Relaxed structures: PdCuGaO4

One point defect at a time was put into PdCuGaO4: Ga-on-Cu antisite; Ga vacancy. The perfect cell has 28 atoms. Its lattice was held, and the atoms relaxed.

PdCuGaO4 (Imma), relaxed in r2SCAN+D3(BJ)-ATM:
{"group": "Imma", "cell": {"a": 5.888, "b": 6.041, "c": 8.436}, "sites": [["Cu", "4e", 0, 0.25, 0.6294], ["Ga", "4c", 0.25, 0.25, 0.25], ["O", "8h", 0, 0.0299, 0.2408], ["O", "8i", 0.2336, 0.25, 0.0125], ["Pd", "4a", 0, 0, 0]]}

A neutral Ga-on-Cu antisite in PdCuGaO4 (Imma), 28-atom cell, spin-polarized, relaxed in PBEsol (doubtful):
28
Lattice="-5.8887 0 0 0 -6.0365 0 0 0 8.4377" pbc="T T T"
Pd 0 -3.013 0.024
Pd 0 -0.005 0.024
O -4.48 -1.509 0.111
O -1.409 -1.509 0.111
Ga -2.944 -4.527 1.078
O 0 -2.854 2.045
O 0 -0.164 2.045
O -2.944 -2.914 2.104
Ga -4.441 -1.509 2.103
Ga -1.447 -1.509 2.103
O -2.944 -0.104 2.104
Cu 0 -4.527 3.17
O -4.319 -1.509 4.07
O -1.57 -1.509 4.07
Pd -2.944 -6.025 4.216
Pd -2.944 -3.03 4.216
O -4.327 -4.527 4.337
O -1.561 -4.527 4.337
Cu 0 -1.509 5.294
O -2.944 -5.873 6.26
Ga -4.418 -4.527 6.332
Ga -1.471 -4.527 6.332
O -2.944 -3.182 6.26
O 0 -5.857 6.429
O 0 -3.198 6.429
Cu -2.944 -1.509 7.351
O -4.424 -4.527 8.367
O -1.464 -4.527 8.367

A neutral Ga-on-Cu antisite in PdCuGaO4 (Imma), 28-atom cell, spin-polarized, relaxed in r2SCAN+D3(BJ)-ATM:
28
Lattice="-5.8877 0 0 0 -6.041 0 0 0 8.4361" pbc="T T T"
Pd 0 -3.005 0.028
Pd 0 -0.016 0.028
O -4.431 -1.51 0.142
O -1.457 -1.51 0.142
Ga -2.944 -4.531 1.076
O 0 -2.845 2.047
O 0 -0.175 2.047
O -2.944 -2.929 2.12
Ga -4.438 -1.51 2.094
Ga -1.45 -1.51 2.094
O -2.944 -0.092 2.12
Cu 0 -4.531 3.172
O -4.316 -1.51 4.057
O -1.571 -1.51 4.057
Pd -2.944 -6.021 4.214
Pd -2.944 -3.04 4.214
O -4.337 -4.531 4.35
O -1.551 -4.531 4.35
Cu 0 -1.51 5.281
O -2.944 -5.874 6.232
O -2.944 -3.188 6.232
Ga -4.422 -4.531 6.348
Ga -1.466 -4.531 6.348
O 0 -5.855 6.43
O 0 -3.206 6.43
Cu -2.944 -1.51 7.32
O -4.382 -4.531 8.348
O -1.506 -4.531 8.348

A neutral Ga vacancy in PdCuGaO4 (Imma), 28-atom cell, spin-polarized, relaxed in r2SCAN:
{"group": "P2/m", "cell": {"a": 5.897, "b": 6.055, "c": 8.454, "beta": 90.0}, "sites": [["Cu", "2m", 0.2622, 0, 0.6215], ["Cu", "2n", 0.2546, 0.5, 0.9039], ["Ga", "1a", 0, 0, 0], ["Ga", "1f", 0, 0.5, 0.5], ["Ga", "1h", 0.5, 0.5, 0.5], ["O", "2m", 0.0207, 0, 0.2427], ["O", "2m", 0.473, 0, 0.2556], ["O", "2n", 0.02, 0.5, 0.2637], ["O", "2n", 0.4805, 0.5, 0.2615], ["O", "4o", 0.231, 0.2358, 0.0177], ["O", "4o", 0.2515, 0.2802, 0.4932], ["Pd", "4o", 0.2515, 0.2476, 0.2507]]}

A neutral Ga vacancy in PdCuGaO4 (Imma), 28-atom cell, spin-polarized, relaxed in PBEsol:
{"group": "P2/m", "cell": {"a": 5.889, "b": 6.036, "c": 8.438, "beta": 90.0}, "sites": [["Cu", "2m", 0.2601, 0, 0.6233], ["Cu", "2n", 0.2509, 0.5, 0.8966], ["Ga", "1a", 0, 0, 0], ["Ga", "1f", 0, 0.5, 0.5], ["Ga", "1h", 0.5, 0.5, 0.5], ["O", "2m", 0.0194, 0, 0.2434], ["O", "2m", 0.4726, 0, 0.2575], ["O", "2n", 0.019, 0.5, 0.2603], ["O", "2n", 0.4823, 0.5, 0.2589], ["O", "4o", 0.2314, 0.2356, 0.0165], ["O", "4o", 0.2508, 0.2789, 0.4912], ["Pd", "4o", 0.2515, 0.2477, 0.2489]]}

A neutral Ga vacancy in PdCuGaO4 (Imma), 28-atom cell, spin-polarized, relaxed in r2SCAN+D3(BJ)-ATM:
{"group": "P2/m", "cell": {"a": 5.888, "b": 6.041, "c": 8.436, "beta": 90.0}, "sites": [["Cu", "2m", 0.2621, 0, 0.6216], ["Cu", "2n", 0.255, 0.5, 0.9032], ["Ga", "1a", 0, 0, 0], ["Ga", "1f", 0, 0.5, 0.5], ["Ga", "1h", 0.5, 0.5, 0.5], ["O", "2m", 0.0207, 0, 0.2426], ["O", "2m", 0.4739, 0, 0.2547], ["O", "2n", 0.0197, 0.5, 0.2635], ["O", "2n", 0.4812, 0.5, 0.2614], ["O", "4o", 0.2316, 0.2357, 0.0171], ["O", "4o", 0.2515, 0.28, 0.4932], ["Pd", "4o", 0.2518, 0.2475, 0.2504]]}
